Relaxed structures: InAs

In InAs, every In atom was replaced by Al or Ga. Each began in the structure of InAs, and the atoms and the lattice relaxed within its symmetry.

InAs (Pa-3), relaxed in PBEsol (VASP):
{"group": "Pa-3", "cell": {"a": 7.428}, "sites": [["As", "8c", 0.135, 0.135, 0.135], ["In", "8c", 0.161, 0.661, 0.839]]}

InAs (Pa-3), relaxed in RPBE (GPAW):
{"group": "Pa-3", "cell": {"a": 7.629}, "sites": [["As", "8c", 0.1372, 0.1372, 0.1372], ["In", "8c", 0.1613, 0.6613, 0.8387]]}

InAs (Pa-3), relaxed in PBEsol+D3(BJ) (SIESTA):
{"group": "Pa-3", "cell": {"a": 7.383}, "sites": [["As", "8c", 0.1355, 0.1355, 0.1355], ["In", "8c", 0.1592, 0.6592, 0.8408]]}

AlAs (Pa-3), relaxed in RPBE (GPAW):
{"group": "Pa-3", "cell": {"a": 7.075}, "sites": [["Al", "8c", 0.1584, 0.6584, 0.8416], ["As", "8c", 0.1416, 0.1416, 0.1416]]}

GaAs (Pa-3), relaxed in RPBE (GPAW):
{"group": "Pa-3", "cell": {"a": 7.14}, "sites": [["As", "8c", 0.1394, 0.1394, 0.1394], ["Ga", "8c", 0.1604, 0.6604, 0.8396]]}

GaAs (Pa-3), relaxed in PBEsol+D3(BJ) (SIESTA):
{"group": "Pa-3", "cell": {"a": 6.902}, "sites": [["As", "8c", 0.1401, 0.1401, 0.1401], ["Ga", "8c", 0.1567, 0.6567, 0.8433]]}

GaAs (Pa-3), held on the lattice of InAs, relaxed in PBEsol (VASP):
{"group": "Pa-3", "cell": {"a": 7.428}, "sites": [["As", "8c", 0.1418, 0.1418, 0.1418], ["Ga", "8c", 0.1646, 0.6646, 0.8354]]}

GaAs (Pa-3), held on the lattice of InAs, relaxed in RPBE (GPAW):
{"group": "Pa-3", "cell": {"a": 7.629}, "sites": [["As", "8c", 0.1427, 0.1427, 0.1427], ["Ga", "8c", 0.1655, 0.6655, 0.8345]]}

GaAs (Pa-3), held on the lattice of InAs, relaxed in r2SCAN (VASP):
{"group": "Pa-3", "cell": {"a": 7.474}, "sites": [["As", "8c", 0.1448, 0.1448, 0.1448], ["Ga", "8c", 0.1636, 0.6636, 0.8364]]}
